Relaxed structures: Co3Sn2S2

In Co3Sn2S2, one S atom in 8 was replaced by P, Se or Br. All runs used one cell of 28 atoms, in which the atoms and the lattice relaxed.

Co3Sn2S2 (R-3m), spin-polarized, relaxed in PBE (VASP):
{"group": "R-3m", "cell": {"a": 5.387, "c": 13.165}, "sites": [["Co", "9d", 0, 0.5, 0.5], ["S", "6c", 0, 0, 0.2805], ["Sn", "3a", 0, 0, 0], ["Sn", "3b", 0, 0, 0.5]]}

P substituting for S in Co3Sn2S2 (R-3m), 1 in 8, spin-polarized, relaxed in PBE (VASP):
{"group": "R3m", "cell": {"a": 10.726, "c": 13.23}, "sites": [["Co", "9b", 0.0833, 0.1666, 0.1658], ["Co", "9b", 0.167, 0.0835, 0.832], ["Co", "18c", 0.0001, 0.2503, 0.5001], ["P", "3a", 0, 0, 0.7169], ["S", "3a", 0, 0, 0.2797], ["S", "9b", 0.1671, 0.3342, 0.6141], ["S", "9b", 0.1675, 0.335, 0.0529], ["Sn", "3a", 0, 0, 0.5137], ["Sn", "3a", 0, 0, 0.998], ["Sn", "9b", 0.0009, 0.5005, 0.4986], ["Sn", "9b", 0.1681, 0.3363, 0.3336]]}

Se substituting for S in Co3Sn2S2 (R-3m), 1 in 8, spin-polarized, relaxed in PBE (VASP):
{"group": "R3m", "cell": {"a": 10.786, "c": 13.246}, "sites": [["Co", "9b", 0.0835, 0.1669, 0.1668], ["Co", "9b", 0.1693, 0.0846, 0.8377], ["Co", "18c", 0.0838, 0.4168, 0.1662], ["S", "3a", 0, 0, 0.279], ["S", "9b", 0.0008, 0.5004, 0.7198], ["S", "9b", 0.0037, 0.5018, 0.2811], ["Se", "3a", 0, 0, 0.7126], ["Sn", "3a", 0, 0, 0.0005], ["Sn", "3a", 0, 0, 0.4901], ["Sn", "9b", 0.0004, 0.5002, 0.0003], ["Sn", "9b", 0.0009, 0.5004, 0.5012]]}

Br substituting for S in Co3Sn2S2 (R-3m), 1 in 8, spin-polarized, relaxed in PBE (VASP):
{"group": "R3m", "cell": {"a": 10.839, "c": 13.261}, "sites": [["Br", "3a", 0, 0, 0.2875], ["Co", "9b", 0.0853, 0.1706, 0.1581], ["Co", "9b", 0.1676, 0.0838, 0.8338], ["Co", "18c", 0.0003, 0.2495, 0.5009], ["S", "3a", 0, 0, 0.7225], ["S", "9b", 0.1671, 0.3343, 0.6133], ["S", "9b", 0.17, 0.3399, 0.0527], ["Sn", "3a", 0, 0, 0.5172], ["Sn", "3a", 0, 0, 0.9985], ["Sn", "9b", 0.167, 0.3339, 0.831], ["Sn", "9b", 0.1705, 0.3411, 0.3341]]}
